Relaxed structures: MgCdZnO3

One point defect at a time was put into MgCdZnO3: O vacancy (next to 3 Mg and 1 Zn); Cd vacancy (site 1 of 2). The perfect cell has 36 atoms. Its lattice was held, and the atoms relaxed.

MgCdZnO3 (P3m1), relaxed in r2SCAN:
{"group": "P3m1", "cell": {"a": 3.345, "c": 16.372}, "sites": [["Cd", "1a", 0, 0, 0.5089], ["Cd", "1b", "1/3", "2/3", 0.3178], ["Mg", "1a", 0, 0, 0.8406], ["Mg", "1b", "1/3", "2/3", 0.6855], ["O", "1a", 0, 0, 0.0275], ["O", "1a", 0, 0, 0.3752], ["O", "1a", 0, 0, 0.721], ["O", "1b", "1/3", "2/3", 0.1823], ["O", "1b", "1/3", "2/3", 0.5661], ["O", "1b", "1/3", "2/3", 0.8734], ["Zn", "1a", 0, 0, 0.1478], ["Zn", "1b", "1/3", "2/3", 0.9931]]}

A neutral O vacancy (next to 3 Mg and 1 Zn) in MgCdZnO3 (P3m1), 36-atom cell, relaxed in r2SCAN:
{"group": "P31m", "cell": {"a": 5.794, "c": 16.372}, "sites": [["Cd", "1a", 0, 0, 0.68], ["Cd", "2b", "1/3", "2/3", 0.6848], ["Cd", "3c", 0, 0.3359, 0.491], ["Mg", "1a", 0, 0, 0.3149], ["Mg", "2b", "1/3", "2/3", 0.3119], ["Mg", "3c", 0, 0.3436, 0.1559], ["O", "1a", 0, 0, 0.434], ["O", "1a", 0, 0, 0.8154], ["O", "2b", "1/3", "2/3", 0.1258], ["O", "2b", "1/3", "2/3", 0.431], ["O", "2b", "1/3", "2/3", 0.82], ["O", "3c", 0, 0.3279, 0.975], ["O", "3c", 0, 0.3297, 0.2752], ["O", "3c", 0, 0.3371, 0.6244], ["Zn", "1a", 0, 0, 0.0277], ["Zn", "2b", "1/3", "2/3", 0.0039], ["Zn", "3c", 0, 0.3277, 0.8547]]}

A neutral O vacancy (next to 3 Mg and 1 Zn) in MgCdZnO3 (P3m1), 36-atom cell, relaxed in PBEsol:
{"group": "P31m", "cell": {"a": 5.791, "c": 16.34}, "sites": [["Cd", "1a", 0, 0, 0.6801], ["Cd", "2b", "1/3", "2/3", 0.6847], ["Cd", "3c", 0, 0.336, 0.4919], ["Mg", "1a", 0, 0, 0.3155], ["Mg", "2b", "1/3", "2/3", 0.3124], ["Mg", "3c", 0, 0.3426, 0.1555], ["O", "1a", 0, 0, 0.4352], ["O", "1a", 0, 0, 0.8155], ["O", "2b", "1/3", "2/3", 0.1253], ["O", "2b", "1/3", "2/3", 0.4321], ["O", "2b", "1/3", "2/3", 0.8199], ["O", "3c", 0, 0.3277, 0.9748], ["O", "3c", 0, 0.3294, 0.2753], ["O", "3c", 0, 0.3369, 0.6249], ["Zn", "1a", 0, 0, 0.0249], ["Zn", "2b", "1/3", "2/3", 0.0034], ["Zn", "3c", 0, 0.3282, 0.8538]]}

A neutral Cd vacancy (site 1 of 2) in MgCdZnO3 (P3m1), 36-atom cell, spin-polarized, relaxed in r2SCAN:
{"group": "P31m", "cell": {"a": 5.794, "c": 16.372}, "sites": [["Cd", "2b", "1/3", "2/3", 0.4938], ["Cd", "3c", 0, 0.6688, 0.6822], ["Mg", "1a", 0, 0, 0.1572], ["Mg", "2b", "1/3", "2/3", 0.158], ["Mg", "3c", 0, 0.6695, 0.3121], ["O", "1a", 0, 0, 0.2772], ["O", "1a", 0, 0, 0.6311], ["O", "1a", 0, 0, 0.9727], ["O", "2b", "1/3", "2/3", 0.2785], ["O", "2b", "1/3", "2/3", 0.6252], ["O", "2b", "1/3", "2/3", 0.9735], ["O", "3c", 0, 0.6596, 0.4332], ["O", "3c", 0, 0.6652, 0.819], ["O", "3c", 0, 0.6665, 0.1266], ["Zn", "1a", 0, 0, 0.8513], ["Zn", "2b", "1/3", "2/3", 0.8525], ["Zn", "3c", 0, 0.6668, 0.0061]]}

A neutral Cd vacancy (site 1 of 2) in MgCdZnO3 (P3m1), 36-atom cell, spin-polarized, relaxed in PBEsol:
{"group": "P31m", "cell": {"a": 5.791, "c": 16.34}, "sites": [["Cd", "2b", "1/3", "2/3", 0.4924], ["Cd", "3c", 0, 0.6662, 0.6819], ["Mg", "1a", 0, 0, 0.1581], ["Mg", "2b", "1/3", "2/3", 0.1579], ["Mg", "3c", 0, 0.6678, 0.3136], ["O", "1a", 0, 0, 0.2787], ["O", "1a", 0, 0, 0.6343], ["O", "1a", 0, 0, 0.9714], ["O", "2b", "1/3", "2/3", 0.2784], ["O", "2b", "1/3", "2/3", 0.6247], ["O", "2b", "1/3", "2/3", 0.9729], ["O", "3c", 0, 0.6512, 0.4346], ["O", "3c", 0, 0.6646, 0.8181], ["O", "3c", 0, 0.6671, 0.1261], ["Zn", "1a", 0, 0, 0.85], ["Zn", "2b", "1/3", "2/3", 0.8521], ["Zn", "3c", 0, 0.6676, 0.0059]]}
